Relaxed structures: CaMgH4

Films of CaMgH4 were cut with (001) or (100) faces. Each has the bulk's composition, and bare surfaces. Indices refer to the conventional cell of the ordered crystal (P21/m). The in-plane lattice was held at the bulk's, and all atoms relaxed.

The (001) surface of CaMgH4 (P21/m), 12.0 Å film, relaxed in PBE (VASP):
24
Lattice="3.6515 0 0 0 5.8635 0 0 0 24.0659" pbc="T T F"
H 0.913 0.339 6.46
H 0.913 3.083 7.061
Ca 2.739 1.566 7.43
Mg 0.913 4.821 7.779
H 2.739 5.195 8.218
H 0.913 0.906 8.75
H 2.739 2.773 9.301
H 0.913 4.374 9.805
Mg 2.739 4.751 10.283
Ca 0.913 2.16 10.608
H 2.739 0.638 11.053
H 2.739 3.341 11.566
H 0.913 5.135 12.5
H 0.913 1.974 13.013
Ca 2.739 0.452 13.458
Mg 0.913 3.724 13.783
H 2.739 4.101 14.261
H 0.913 5.702 14.764
H 2.739 1.706 15.316
H 0.913 3.28 15.848
Mg 2.739 3.654 16.287
Ca 0.913 1.045 16.636
H 2.739 5.392 17.005
H 2.739 2.273 17.606
